Relaxed structures: H3OCl

In a sheet of H3OCl, one O atom in 4 was replaced by N, P or S. All runs used one cell of 20 atoms, in which the atoms and the in-plane lattice relaxed.

A sheet of H3OCl, relaxed in PBE (GPAW) (doubtful):
20
Lattice="-4.7662 6.254 0 -4.7662 -6.254 0 0 0 15.0241" pbc="T T F"
H -5.119 -4.648 6.224
Cl -8.341 0.488 6.196
Cl -3.575 0.488 6.196
H -6.796 1.606 6.224
H -5.119 1.606 6.224
H -2.03 1.606 6.224
O -5.958 -4.045 6.25
O -5.958 2.209 6.25
H -5.958 -3.534 7.15
H -5.958 2.72 7.15
H -8.341 -0.407 7.874
H -3.575 -0.407 7.874
Cl -5.958 -2.639 8.828
H -7.502 -1.521 8.8
H -4.413 -1.521 8.8
H -2.736 -1.521 8.8
O -8.341 -0.918 8.774
O -3.575 -0.918 8.774
Cl -5.958 3.615 8.828
H -4.413 4.733 8.8

S substituting for O in a sheet of H3OCl, 1 in 4, relaxed in PBE (GPAW) (doubtful):
20
Lattice="-4.839 5.5235 0 -4.839 -5.5235 0 0 0 15.0241" pbc="T T F"
S -6.049 2.482 5.631
H -7.075 1.52 5.812
H -5.022 1.52 5.812
Cl -8.532 0.173 6.124
Cl -3.565 0.173 6.124
H -5.212 -4.226 6.241
H -2.047 1.297 6.241
O -6.049 -3.622 6.324
H -6.049 2.819 7.034
H -6.049 -3.209 7.274
H -8.426 -0.386 7.942
H -3.671 -0.386 7.942
O -8.425 -0.766 8.905
O -3.672 -0.766 8.905
Cl -6.049 3.138 8.936
Cl -6.049 -2.5 9.04
H -7.598 -1.379 8.99
H -4.5 -1.379 8.99
H -2.818 -1.34 8.987
H -4.441 4.184 8.987
